Relaxed structures: GdVO4

In GdVO4, one Gd atom in 6 was replaced by Ca or Ti. All runs used one cell of 36 atoms, in which the atoms and the lattice relaxed.

Ca substituting for Gd in GdVO4 (I41/amd), 1 in 6, spin-polarized, relaxed in PBEsol:
{"group": "I-4m2", "cell": {"a": 7.186, "c": 18.922}, "sites": [["Ca", "2c", 0, 0.5, 0.25], ["Gd", "2a", 0, 0, 0], ["Gd", "4e", 0, 0, 0.3323], ["Gd", "4f", 0, 0.5, 0.5832], ["O", "8i", 0, 0.1811, 0.2242], ["O", "8i", 0, 0.1834, 0.5574], ["O", "8i", 0, 0.184, 0.8913], ["O", "8i", 0, 0.3129, 0.3621], ["O", "8i", 0, 0.3166, 0.0251], ["O", "8i", 0, 0.3171, 0.6924], ["V", "2b", 0, 0, 0.5], ["V", "2d", 0, 0.5, 0.75], ["V", "4e", 0, 0, 0.1668], ["V", "4f", 0, 0.5, 0.0832]]}

Ca substituting for Gd in GdVO4 (I41/amd), 1 in 6, spin-polarized, relaxed in r2SCAN:
{"group": "I-4m2", "cell": {"a": 7.215, "c": 19.065}, "sites": [["Ca", "2c", 0, 0.5, 0.25], ["Gd", "2a", 0, 0, 0], ["Gd", "4e", 0, 0, 0.3322], ["Gd", "4f", 0, 0.5, 0.5833], ["O", "8i", 0, 0.1806, 0.2236], ["O", "8i", 0, 0.1827, 0.557], ["O", "8i", 0, 0.1834, 0.8909], ["O", "8i", 0, 0.3138, 0.3623], ["O", "8i", 0, 0.3173, 0.0257], ["O", "8i", 0, 0.3178, 0.6928], ["V", "2b", 0, 0, 0.5], ["V", "2d", 0, 0.5, 0.75], ["V", "4e", 0, 0, 0.1667], ["V", "4f", 0, 0.5, 0.0833]]}

Ti substituting for Gd in GdVO4 (I41/amd), 1 in 6, spin-polarized, relaxed in PBEsol:
36
Lattice="-7.1202 -0.0001 -0.0002 -0.0001 -7.1202 -0.0002 3.5604 3.5604 9.3172" pbc="T T T"
V -3.571 -3.557 0.005
Gd -0.01 0.003 0.058
O -4.88 0.003 0.476
O -2.26 0.003 0.476
O -4.938 -3.557 1.043
O -2.204 -3.557 1.042
Ti -0.01 -3.557 1.561
V -3.57 0.003 1.561
O -0.01 -5.749 2.08
O -0.01 -1.363 2.081
O -3.57 -5.807 2.647
O -3.57 -1.307 2.647
Gd -3.57 -3.557 3.064
V -0.01 0.004 3.118
O -1.264 -3.557 3.356
O 1.245 -3.557 3.357
O -1.325 0.004 4.216
O 1.304 0.004 4.216
V -0.01 -3.556 4.527
Gd -3.57 0.003 4.71
O -3.569 -4.861 5.129
O -3.569 -2.253 5.13
O -0.01 -4.856 5.636
O -0.01 -2.257 5.636
V -3.57 -3.557 6.22
Gd -0.01 0.004 6.22
O -2.271 0.004 6.804
O 2.25 0.004 6.804
O -2.266 -3.557 7.31
O 2.246 -3.557 7.31
Gd -0.01 -3.556 7.729
V -3.57 0.003 7.913
O -0.01 -1.311 8.224
O -0.011 1.318 8.224
O -3.57 -1.252 9.083
O -3.57 1.257 9.084

Ti substituting for Gd in GdVO4 (I41/amd), 1 in 6, spin-polarized, relaxed in r2SCAN:
36
Lattice="-7.1546 -0.0001 0.0003 -0.0001 -7.1546 0.0003 3.5769 3.5769 9.3887" pbc="T T T"
V -3.587 -3.575 0.004
Gd -0.01 0.005 0.06
O -4.897 0.003 0.488
O -2.278 0.003 0.488
O -4.946 -3.574 1.045
O -2.229 -3.575 1.047
Ti -0.009 -3.576 1.574
V -3.588 0.003 1.574
O -0.01 -5.793 2.103
O -0.01 -1.356 2.101
O -3.588 -5.842 2.66
O -3.588 -1.307 2.659
Gd -3.589 -3.574 3.088
V -0.01 0.002 3.144
O -1.273 -3.574 3.414
O 1.248 -3.575 3.409
O -1.326 0.002 4.24
O 1.306 0.002 4.24
V -0.011 -3.575 4.569
Gd -3.587 0.003 4.742
O -3.59 -4.88 5.18
O -3.59 -2.268 5.179
O -0.01 -4.876 5.675
O -0.01 -2.274 5.675
V -3.589 -3.574 6.268
Gd -0.01 0.002 6.268
O -2.286 0.003 6.862
O 2.266 0.003 6.862
O -2.282 -3.573 7.357
O 2.261 -3.573 7.358
Gd -0.011 -3.575 7.795
V -3.587 0.003 7.967
O -0.009 -1.313 8.296
O -0.009 1.318 8.296
O -3.588 -1.256 9.128
O -3.588 1.266 9.123
